Relaxed structures: HgZn4Te5

In HgZn4Te5, one Zn atom in 12 (site 2 of 4) was replaced by B or Al. All runs used one cell of 30 atoms, in which the atoms and the lattice relaxed.

HgZn4Te5 (Cm), relaxed in PBEsol (GPAW):
{"group": "Cm", "cell": {"a": 7.518, "b": 4.342, "c": 17.949, "beta": 98.04}, "sites": [["Hg", "2a", 0.3989, 0.5, 0.6961], ["Te", "2a", 0.0501, 0, 0.1503], ["Te", "2a", 0.1516, 0.5, 0.9553], ["Te", "2a", 0.2541, 0, 0.7614], ["Te", "2a", 0.3467, 0.5, 0.5398], ["Te", "2a", 0.4483, 0, 0.3452], ["Zn", "2a", 0.0992, 0, 0.2977], ["Zn", "2a", 0.201, 0.5, 0.1029], ["Zn", "2a", 0.3025, 0, 0.9084], ["Zn", "2a", 0.4976, 0, 0.4929]]}

B substituting for Zn (site 2 of 4) in HgZn4Te5 (Cm), 1 in 12, spin-polarized, relaxed in PBEsol (GPAW):
30
Lattice="0.028 7.4659 -0.0031 6.4797 -3.7087 -0.0031 -2.1565 -1.2451 -17.6349" pbc="T T T"
Te 4.333 -2.495 -16.909
Te 2.201 1.271 -16.903
Te 0.005 5 -16.909
Zn 4.349 0.006 -16.058
Zn 2.18 3.764 -16.058
Zn 0.036 0.021 -16.031
Te 4.335 0.001 -13.453
Te 2.169 3.754 -13.453
Te 0.027 0.016 -13.421
Hg 4.352 2.513 -12.303
Hg 2.19 -1.234 -12.228
Hg 0.027 2.513 -12.228
Te 4.303 2.484 -9.502
Te 2.202 -1.256 -9.447
Te 0.013 2.535 -9.447
Zn 4.387 -2.514 -8.633
Zn 2.139 1.235 -8.622
Zn 0.016 5.056 -8.633
Te 4.516 -2.603 -5.985
Te 1.981 1.144 -5.981
Te 0.004 5.212 -5.985
Zn 4.338 0.025 -5.258
Zn 2.191 3.745 -5.258
B -0.007 -0.004 -5.244
Te -0.013 -0.008 -2.916
Te 4.324 0.011 -2.66
Te 2.171 3.739 -2.66
Zn 2.138 -1.221 -1.887
Zn 0.012 2.462 -1.887
Zn 4.357 2.515 -1.885

Al substituting for Zn (site 2 of 4) in HgZn4Te5 (Cm), 1 in 12, relaxed in PBEsol (GPAW):
30
Lattice="-0.0081 7.585 -0.009 6.5648 -3.7995 -0.009 -2.1487 -1.2405 -17.7318" pbc="T T T"
Te 4.415 -2.515 -16.933
Te 2.229 1.287 -16.928
Te 0.029 5.081 -16.933
Zn 0.042 0.024 -16.123
Zn 4.414 0.013 -16.133
Zn 2.219 3.816 -16.133
Te 0.036 0.021 -13.505
Te 4.401 0.012 -13.516
Te 2.211 3.806 -13.516
Hg 2.221 -1.253 -12.378
Hg 0.026 2.55 -12.378
Hg 4.407 2.544 -12.394
Te 2.211 -1.262 -9.572
Te 0.013 2.546 -9.572
Te 4.381 2.529 -9.585
Zn 4.403 -2.531 -8.814
Zn 2.192 1.266 -8.818
Zn 0.01 5.079 -8.814
Te 4.367 -2.514 -6.136
Te 2.209 1.275 -6.139
Te 0.007 5.039 -6.136
Al 0 0 -5.277
Zn 4.375 0.001 -5.247
Zn 2.188 3.789 -5.247
Te 0.003 0.002 -2.623
Te 4.38 0 -2.642
Te 2.189 3.793 -2.642
Zn 2.219 -1.277 -1.805
Zn 4.35 2.512 -1.808
Zn 0.004 2.56 -1.805
